Relaxed structures: LiBeBO3

Films of LiBeBO3 with (010) faces were cut to different thicknesses. Each has the bulk's composition, and bare surfaces. The in-plane lattice was held at the bulk's, and all atoms relaxed.

LiBeBO3 (P-1), relaxed in PBEsol (VASP):
{"group": "P-1", "cell": {"a": 4.627, "b": 4.683, "c": 5.84, "alpha": 68.15, "beta": 72.02, "gamma": 61.14}, "sites": [["B", "2i", 0.0698, 0.4033, 0.7691], ["Be", "2i", 0.3577, 0.7274, 0.8436], ["Li", "2i", 0.2566, 0.8705, 0.3367], ["O", "2i", 0.1239, 0.6907, 0.7078], ["O", "2i", 0.258, 0.5758, 0.1613], ["O", "2i", 0.3297, 0.0991, 0.7607]]}

The (010) surface of LiBeBO3 (P-1), 4.0 Å film, relaxed in PBEsol (VASP):
12
Lattice="4.626 -0.0011 0 -1.7977 5.556 0 0 0 16.17" pbc="T T F"
Li -0.279 3.63 6.512
O 1.622 3.911 6.584
O 3.867 1.925 7.335
Be 0.521 1.202 7.606
B 2.069 4.534 7.651
O -1.217 5.157 7.654
O 1.786 1.495 8.516
B 3.127 2.116 8.519
Be 0.048 5.45 8.564
O 1.328 4.726 8.835
O 3.573 2.74 9.586
Li 0.849 3.022 9.658

The (010) surface of LiBeBO3 (P-1), 7.9 Å film, relaxed in PBEsol (VASP):
24
Lattice="4.626 -0.0011 0 -1.7977 5.556 0 0 0 20.1223" pbc="T T F"
O 1.574 4.044 6.53
Li -0.291 3.74 6.552
O 3.971 1.973 7.362
Be 0.604 1.14 7.537
B 2.007 4.588 7.639
O -1.253 5.134 7.734
O 1.831 1.515 8.414
B 3.157 1.971 8.476
O 1.273 4.687 8.841
Be -0.127 5.402 8.978
Li 0.84 2.88 9.567
O 3.647 2.38 9.679
O -0.71 5.368 10.443
Li 2.096 4.868 10.556
Be 3.064 2.345 11.144
O 1.663 3.06 11.281
B 1.577 0.22 11.646
O 2.903 0.677 11.708
O -0.436 2.614 12.388
B 0.929 3.159 12.483
Be 4.13 1.052 12.585
O 0.763 0.218 12.761
O 1.362 3.704 13.593
Li 3.227 4.007 13.57

The (010) surface of LiBeBO3 (P-1), 11.9 Å film, relaxed in PBEsol (VASP):
36
Lattice="4.626 -0.0011 0 -1.7977 5.556 0 0 0 24.0746" pbc="T T F"
Li -0.3 3.758 6.549
O 1.561 4.07 6.536
O 3.971 1.985 7.343
Be 0.604 1.153 7.529
B 1.999 4.605 7.648
O -1.26 5.149 7.738
O 1.834 1.529 8.402
B 3.164 1.971 8.463
O 1.268 4.698 8.854
Be -0.134 5.418 8.978
Li 0.859 2.887 9.572
O 3.666 2.352 9.669
O -0.728 5.404 10.436
Li 2.09 4.927 10.572
Be 3.117 2.271 11.145
O 1.711 3.065 11.306
B 1.559 0.246 11.638
O 2.898 0.668 11.727
O -0.423 2.62 12.347
B 0.916 3.043 12.437
O 0.764 0.223 12.768
Be 3.984 1.016 12.93
Li 3.213 3.917 13.503
O 1.405 3.44 13.638
O 3.435 0.936 14.405
Li 1.616 0.401 14.503
Be 0.812 3.426 15.096
O -0.59 4.146 15.221
B 3.937 1.316 15.612
O 0.641 1.759 15.672
O 1.937 3.695 16.336
B -1.322 4.239 16.426
Be 1.871 2.135 16.545
O 3.13 1.302 16.732
O -0.884 4.774 17.538
Li 0.977 5.086 17.525
